Monoclinic Sr2CaYMg8Pt4 from first principles

Sr2CaYMg8Pt4 was modelled from SrCaMg4Pt2 (Amm2) by replacing 50% of the Ca by Y in an ordered pattern.

Method
Structure relaxed by r2SCAN in our DFT code. Relaxed separately: the hybrid HSE06 (our DFT code), PBEsol (our DFT code) and the machine-learned potential PET-OMat-S.

Computing times, on virtual CPUs of a shared AMD EPYC server
Method | k-points | One run
r2SCAN (our DFT code) | 6×6×6 | 2.4 min on 4 CPUs
r2SCAN (VASP) | 6×6×6 | not given
PBEsol (our DFT code) | 6×6×6 | 4.1 min on 2 CPUs
r2SCAN+SOC (our DFT code) | 6×6×6 | 4.2 min on 8 CPUs
HSE06 (our DFT code) | 6×6×6 | 3.7 min on 16 CPUs
PET-OMat-S | n/a | under 1 s on 1 CPU
One run is the wall time to compute the 16-atom cell from scratch, at fixed geometry with those k-points, plus any analysis of its bands, orbitals and charges, which differs between methods.

HSE06 tends to make a metal's bands too wide and its moments too large, so a GGA is often nearer to measurement. The density of states is a broadened average over interpolated bands, and can be 20% or more from the value at the Fermi level itself. The k-mesh alone can make changes of about 3% in the density of states, so its trend here is hardly resolved.

Structure
The crystal is monoclinic (Cm). Its primitive cell in POSCAR format:
Sr2CaYMg8Pt4
1.0
0 2.1282 5.3437
0 -6.3868 5.3446
8.2142 -4.2575 0.0004
Mg Y Ca Sr Pt
8 1 1 2 4
Direct
0.1736 0.2604 0.1933
0.6739 0.7626 0.1961
0.4803 0.9537 0.8067
0.9778 0.4587 0.8039
0.7499 0.0432 0.3113
0.2471 0.5391 0.3141
0.9385 0.8546 0.6887
0.433 0.3532 0.6859
0.4281 0.8076 0.5
0.915 0.307 0.5
0.0016 0.9986 0.0029
0.4987 0.5015 0.9971
0.4264 0.1437 0.998
0.9284 0.6416 0.002
0.4797 0.1524 0.5
0.9894 0.6694 0.5

Stability
At 0 K, PET-OMat-S finds no imaginary vibration in a supercell of 64 atoms.

Properties
Property | r2SCAN | HSE06 | PBEsol | PET-OMat-S
Formation energy (eV/atom) | −0.665 | −0.678 | −0.602 | −0.629
Volume per atom (Å³) | 23.36 | 23.54 | 22.81 | 23.67
Bulk modulus (GPa) | n/a | n/a | n/a | 47
Density of states within 0.4 eV of E_F (states/eV per atom) | 0.52 | 0.46 | 0.54 | n/a

It has no band gap in r2SCAN. It has none in HSE06 either.